Relaxed structures: Au3In

One point defect at a time was put into Au3In: In-on-Au antisite; N interstitial; C interstitial. The perfect cell has 32 atoms. Its lattice was held, and the atoms relaxed.

A neutral In-on-Au antisite in Au3In (Pm-3m), 32-atom cell, relaxed in r2SCAN:
{"group": "P4/mmm", "cell": {"a": 8.383, "c": 8.383}, "sites": [["Au", "1b", 0, 0, 0.5], ["Au", "1c", 0.5, 0.5, 0], ["Au", "1d", 0.5, 0.5, 0.5], ["Au", "2e", 0, 0.5, 0.5], ["Au", "2f", 0, 0.5, 0], ["Au", "8s", 0, 0.2502, 0.2432], ["Au", "8t", 0.2491, 0.5, 0.2568], ["In", "1a", 0, 0, 0], ["In", "4j", 0.2605, 0.2605, 0], ["In", "4k", 0.2459, 0.2459, 0.5]]}

A neutral In-on-Au antisite in Au3In (Pm-3m), 32-atom cell, relaxed in PBEsol:
{"group": "P4/mmm", "cell": {"a": 8.309, "c": 8.309}, "sites": [["Au", "1b", 0, 0, 0.5], ["Au", "1c", 0.5, 0.5, 0], ["Au", "1d", 0.5, 0.5, 0.5], ["Au", "2e", 0, 0.5, 0.5], ["Au", "2f", 0, 0.5, 0], ["Au", "8s", 0, 0.2507, 0.2448], ["Au", "8t", 0.2495, 0.5, 0.2556], ["In", "1a", 0, 0, 0], ["In", "4j", 0.2595, 0.2595, 0], ["In", "4k", 0.2466, 0.2466, 0.5]]}

A neutral In-on-Au antisite in Au3In (Pm-3m), 32-atom cell, relaxed in r2SCAN+SOC:
{"group": "P4/mmm", "cell": {"a": 8.356, "c": 8.356}, "sites": [["Au", "1b", 0, 0, 0.5], ["Au", "1c", 0.5, 0.5, 0], ["Au", "1d", 0.5, 0.5, 0.5], ["Au", "2e", 0, 0.5, 0.5], ["Au", "2f", 0, 0.5, 0], ["Au", "8s", 0, 0.2503, 0.2433], ["Au", "8t", 0.2492, 0.5, 0.2569], ["In", "1a", 0, 0, 0], ["In", "4j", 0.2605, 0.2605, 0], ["In", "4k", 0.2459, 0.2459, 0.5]]}

A neutral N interstitial in Au3In (Pm-3m), 32-atom cell, relaxed in r2SCAN:
{"group": "R3m", "cell": {"a": 11.855, "c": 14.52}, "sites": [["Au", "9b", 0.0839, 0.1679, 0.6746], ["Au", "9b", 0.099, 0.1979, 0.1743], ["Au", "9b", 0.1653, 0.0827, 0.3361], ["Au", "9b", 0.1695, 0.0848, 0.8355], ["Au", "18c", 0.0022, 0.2519, 0.0008], ["Au", "18c", 0.0061, 0.2482, 0.5039], ["In", "3a", 0, 0, 0.504], ["In", "3a", 0, 0, 0.9866], ["In", "9b", 0.1676, 0.3352, 0.339], ["In", "9b", 0.17, 0.3401, 0.8344], ["N", "3a", 0, 0, 0.1304]]}

A neutral N interstitial in Au3In (Pm-3m), 32-atom cell, relaxed in PBEsol:
{"group": "R3m", "cell": {"a": 11.751, "c": 14.391}, "sites": [["Au", "9b", 0.0836, 0.1671, 0.6735], ["Au", "9b", 0.0987, 0.1973, 0.1739], ["Au", "9b", 0.166, 0.083, 0.3359], ["Au", "9b", 0.1692, 0.0846, 0.8351], ["Au", "18c", 0.0015, 0.2515, 0.0014], ["Au", "18c", 0.0061, 0.2487, 0.5041], ["In", "3a", 0, 0, 0.5027], ["In", "3a", 0, 0, 0.9865], ["In", "9b", 0.1674, 0.3347, 0.339], ["In", "9b", 0.1692, 0.3385, 0.8351], ["N", "3a", 0, 0, 0.1312]]}

A neutral N interstitial in Au3In (Pm-3m), 32-atom cell, relaxed in r2SCAN+SOC:
{"group": "R3m", "cell": {"a": 11.818, "c": 14.474}, "sites": [["Au", "9b", 0.0838, 0.1675, 0.6746], ["Au", "9b", 0.099, 0.1979, 0.1737], ["Au", "9b", 0.1655, 0.0828, 0.336], ["Au", "9b", 0.1697, 0.0849, 0.8353], ["Au", "18c", 0.002, 0.2519, 0.0009], ["Au", "18c", 0.0061, 0.2481, 0.5042], ["In", "3a", 0, 0, 0.5035], ["In", "3a", 0, 0, 0.9863], ["In", "9b", 0.1673, 0.3346, 0.339], ["In", "9b", 0.1698, 0.3395, 0.8347], ["N", "3a", 0, 0, 0.1306]]}

A neutral C interstitial in Au3In (Pm-3m), 32-atom cell, relaxed in r2SCAN:
{"group": "R3m", "cell": {"a": 11.855, "c": 14.52}, "sites": [["Au", "9b", 0.083, 0.1659, 0.1684], ["Au", "9b", 0.0968, 0.1936, 0.6649], ["Au", "9b", 0.1657, 0.0829, 0.8291], ["Au", "9b", 0.1727, 0.0864, 0.3288], ["Au", "18c", 0.0017, 0.2539, 0.4938], ["Au", "18c", 0.0042, 0.2466, 0.9982], ["C", "3a", 0, 0, 0.6227], ["In", "3a", 0, 0, 0.4759], ["In", "3a", 0, 0, 0.9958], ["In", "9b", 0.0003, 0.5002, 0.4991], ["In", "9b", 0.1693, 0.3387, 0.3274]]}

A neutral C interstitial in Au3In (Pm-3m), 32-atom cell, relaxed in PBEsol:
{"group": "R3m", "cell": {"a": 11.751, "c": 14.391}, "sites": [["Au", "9b", 0.0829, 0.1657, 0.1664], ["Au", "9b", 0.0969, 0.1938, 0.6658], ["Au", "9b", 0.1667, 0.0833, 0.8288], ["Au", "9b", 0.1706, 0.0853, 0.3285], ["Au", "18c", 0.001, 0.2527, 0.4945], ["Au", "18c", 0.0048, 0.2479, 0.9976], ["C", "3a", 0, 0, 0.6256], ["In", "3a", 0, 0, 0.4781], ["In", "3a", 0, 0, 0.9945], ["In", "9b", 0.167, 0.334, 0.8324], ["In", "9b", 0.1686, 0.3373, 0.3278]]}

A neutral C interstitial in Au3In (Pm-3m), 32-atom cell, relaxed in r2SCAN+SOC:
{"group": "R3m", "cell": {"a": 11.818, "c": 14.474}, "sites": [["Au", "9b", 0.0829, 0.1658, 0.1682], ["Au", "9b", 0.097, 0.1939, 0.6648], ["Au", "9b", 0.166, 0.083, 0.8289], ["Au", "9b", 0.1726, 0.0863, 0.3287], ["Au", "18c", 0.0016, 0.2537, 0.4938], ["Au", "18c", 0.0042, 0.2466, 0.9983], ["C", "3a", 0, 0, 0.6236], ["In", "3a", 0, 0, 0.4763], ["In", "3a", 0, 0, 0.9954], ["In", "9b", 0.0003, 0.5001, 0.4991], ["In", "9b", 0.1692, 0.3383, 0.3275]]}
